Tetragonal BaCaRuO4 from first principles

This crystal was derived from SrCaRuO4 (I4mm; itself made from Sr2RuO4 by substitution) by replacing Sr by Ba.

How was it computed?
The geometry is from PBE (VASP, 520 eV cutoff) under symmetry constraints. Single-point runs followed with the hybrid HSE06 (our DFT code). Values from the machine-learned potential MACE-MPA-0 follow a separate relaxation.

Computing times, on virtual CPUs of a shared Intel Xeon (Granite Rapids) server
Method | k-points | One run
PBE (VASP) | 11×11×11 | not given
HSE06 (our DFT code) | 6×6×6 | 4.3 min on 4 CPUs
MACE-MPA-0 | n/a | under 1 s on 1 CPU
One run is the wall time to compute the 7-atom cell from scratch, at fixed geometry with those k-points, plus any analysis of its bands, orbitals and charges, which differs between methods.

A machine-learned potential finds that this structure, once disturbed, distorts and gains at least 8 meV per atom. The density of states is a broadened average over interpolated bands, and can be 20% or more from the value at the Fermi level itself. The spins were started parallel, and another order may lie lower.

Where are the atoms?
The crystal is tetragonal (I4mm). Its primitive cell in JSON:
{"lattice_angstrom": [[-1.9597, 1.9597, 6.4886], [1.9597, -1.9597, 6.4886], [1.9597, 1.9597, -6.4886]], "species": ["O", "O", "O", "O", "Ca", "Ba", "Ru"], "fractional": [[0.8326, 0.8326, 0.0], [0.1565, 0.1565, 0.0], [0.5086, 0.0086, 0.5], [0.0086, 0.5086, 0.5], [0.6429, 0.6429, 0.0], [0.3494, 0.3494, 0.0], [0.0014, 0.0014, 0.0]]}

What does the calculation predict?
Method | Formation energy (eV/atom) | Spin moment per atom (μB) | Volume per atom (Å³) | Density of states at E_F (states/eV per atom)
PBE | −2.021 | 0.14 | 14.24 | 0.53
HSE06 | n/a | 0.29 | n/a | n/a
MACE-MPA-0 | −2.131 | n/a | 14.36 | n/a

It has no band gap in PBE, and the states at the Fermi level are mainly Ru d and O p.

What is known of its stability?
At 0 K, MACE-MPA-0 finds it unstable, with imaginary vibration at the zone centre (down to 74i cm⁻¹).